Relaxed structures: YSi

In YSi, a fraction x of the Y atoms was replaced by Sr. Every composition used one cell of 8 atoms with 4 of these sites, and the atoms and the lattice relaxed.

YSi (P21/m), relaxed in BEEF-vdW (VASP):
{"group": "P2_1/m", "cell": {"a": 4.273, "b": 3.828, "c": 5.682, "beta": 112.08}, "sites": [["Si", "2e", 0.424, 0.25, 0.8479], ["Y", "2e", 0.1405, 0.25, 0.281]]}

YSi (P21/m), relaxed in LDA (GPAW):
{"group": "P2_1/m", "cell": {"a": 4.197, "b": 3.778, "c": 5.593, "beta": 112.03}, "sites": [["Si", "2e", 0.4236, 0.25, 0.8471], ["Y", "2e", 0.1403, 0.25, 0.2807]]}

SrY3Si4 (Cm), relaxed in PBEsol (VASP):
{"group": "Cm", "cell": {"a": 8.672, "b": 7.691, "c": 5.755, "beta": 112.09}, "sites": [["Si", "2a", 0.1575, 0.5, 0.1341], ["Si", "2a", 0.1676, 0, 0.1673], ["Si", "4b", 0.0897, 0.247, 0.8584], ["Sr", "2a", 0.3005, 0.5, 0.7032], ["Y", "2a", 0.307, 0, 0.7246], ["Y", "4b", 0.444, 0.2512, 0.277]]}

SrY3Si4 (Cm), relaxed in LDA (GPAW):
{"group": "Cm", "cell": {"a": 8.598, "b": 7.633, "c": 5.707, "beta": 112.09}, "sites": [["Si", "2a", 0.1575, 0.5, 0.1341], ["Si", "2a", 0.1679, 0, 0.1682], ["Si", "4b", 0.0896, 0.2469, 0.858], ["Sr", "2a", 0.3003, 0.5, 0.7026], ["Y", "2a", 0.307, 0, 0.7248], ["Y", "4b", 0.4441, 0.2513, 0.2772]]}

SrYSi2 (Amm2), relaxed in r2SCAN (VASP):
{"group": "Amm2", "cell": {"a": 3.91, "b": 4.478, "c": 11.196}, "sites": [["Si", "2a", 0, 0, 0.5747], ["Si", "2b", 0.5, 0, 0.4394], ["Sr", "2a", 0, 0, 0.8537], ["Y", "2b", 0.5, 0, 0.1322]]}

SrYSi2 (Amm2), relaxed in PBEsol (VASP):
{"group": "Amm2", "cell": {"a": 3.873, "b": 4.429, "c": 11.038}, "sites": [["Si", "2a", 0, 0, 0.5745], ["Si", "2b", 0.5, 0, 0.4374], ["Sr", "2a", 0, 0, 0.8539], ["Y", "2b", 0.5, 0, 0.1342]]}

SrYSi2 (Amm2), relaxed in LDA (GPAW):
{"group": "Amm2", "cell": {"a": 3.844, "b": 4.389, "c": 10.935}, "sites": [["Si", "2a", 0, 0, 0.5746], ["Si", "2b", 0.5, 0, 0.4371], ["Sr", "2a", 0, 0, 0.8537], ["Y", "2b", 0.5, 0, 0.1345]]}

Sr3YSi4 (Cm), relaxed in PBEsol (VASP):
{"group": "Cm", "cell": {"a": 9.139, "b": 7.878, "c": 6.025, "beta": 112.23}, "sites": [["Si", "2a", 0.1485, 0.5, 0.1136], ["Si", "2a", 0.1638, 0, 0.1364], ["Si", "4b", 0.0905, 0.2467, 0.8613], ["Sr", "2a", 0.3017, 0.5, 0.7079], ["Sr", "4b", 0.4471, 0.2518, 0.2885], ["Y", "2a", 0.3109, 0, 0.7425]]}

Sr3YSi4 (Cm), relaxed in LDA (GPAW):
{"group": "Cm", "cell": {"a": 9.061, "b": 7.816, "c": 5.964, "beta": 112.27}, "sites": [["Si", "2a", 0.1485, 0.5, 0.1139], ["Si", "2a", 0.1643, 0, 0.1379], ["Si", "4b", 0.0904, 0.2465, 0.8609], ["Sr", "2a", 0.3014, 0.5, 0.7072], ["Sr", "4b", 0.4471, 0.252, 0.2887], ["Y", "2a", 0.3107, 0, 0.7417]]}

SrSi (Cmcm), relaxed in r2SCAN (VASP):
{"group": "Cmcm", "cell": {"a": 4.829, "b": 11.312, "c": 4.054}, "sites": [["Si", "4c", 0, 0.4365, 0.25], ["Sr", "4c", 0, 0.1386, 0.25]]}

SrSi (Cmcm), relaxed in BEEF-vdW (VASP):
{"group": "Cmcm", "cell": {"a": 4.831, "b": 11.33, "c": 4.05}, "sites": [["Si", "4c", 0, 0.4357, 0.25], ["Sr", "4c", 0, 0.1384, 0.25]]}
